MoCoB (Pnma)

The starting structure is Materials Project mp-21347.

VASP relaxed the atoms and the lattice in PBE, with PBE PAW potentials (B, Co, Mo_pv), a 520 eV cutoff, Gaussian smearing of 0.1 eV and 5×8×4 k-points along the computed cell's own vectors. The spins are collinear and spin–orbit coupling is left out, so no moment has an orbital part. An atom's moment is the part within a sphere round it, so the atoms' moments needn't add up to the cell's.

Computing times, on virtual CPUs of a shared server
Method | k-points | Work | Runs | Total CPU time
PBE (VASP) | 5×8×4 | 1 cell of 12 atoms, relaxed | 6 | 2.5 h
A total includes any relaxation, mostly from another method's geometry, and further runs for band edges, spin states, other properties or references, whose cells and meshes can differ.

The PBE formation energy is against the pure elements, each relaxed by the same method, and has no fitted corrections. In a test on known compounds, such values lay typically 0.05 eV per atom from measured enthalpies, and over 0.18 in one case of ten. It doesn't show whether the crystal is stable against other compounds.

The crystal is orthorhombic (Pnma). Its 12-atom cell in POSCAR format:
MoCoB
1.0
5.7361 0 0
0 3.2384 0
0 0 6.6014
B Co Mo
4 4 4
Direct
0.7717 0.25 0.3748
0.2283 0.75 0.6252
0.2717 0.25 0.1252
0.7283 0.75 0.8748
0.8564 0.75 0.5574
0.1436 0.25 0.4426
0.3564 0.75 0.9426
0.6436 0.25 0.0574
0.5277 0.25 0.6739
0.4723 0.75 0.3261
0.0277 0.25 0.8261
0.9723 0.75 0.1739

Spin moments in μB, in the same order of atoms:
PBE: 0.00 0.00 0.00 0.00 0.00 0.00 0.00 0.00 0.00 0.00 0.00 0.00

Property | Method and value
Net spin moment of the 12-atom cell | PBE gives 0.00 μB
Formation energy | PBE gives −0.450 eV/atom
Volume | PBE gives 10.22 Å³ per atom

In PBE the state given has no atom with a moment of 0.1 μB or more, and no gap or one of under 0.1 eV. Its spins started with sizes of 2.5 μB on Co. The crystal was first relaxed from a start with parallel spins, and two other patterns of signs were then tried at that geometry. Both ended with much the same moments as the first. An order that wasn't tried may lie lower. The relaxation kept the symmetry of the atoms and their starting spins. Any distortions of under 0.02 Å were then averaged out.

The measured lattice constant a is 5.741 Å (Jeitschko, 1968; one of 2 reports), while PBE gives 5.736 Å. The measured lattice constant b is 3.232 Å (Jeitschko, 1968; one of 2 reports), while PBE gives 3.238 Å. The measured lattice constant c is 6.634 Å (Jeitschko, 1968; one of 2 reports), while PBE gives 6.601 Å.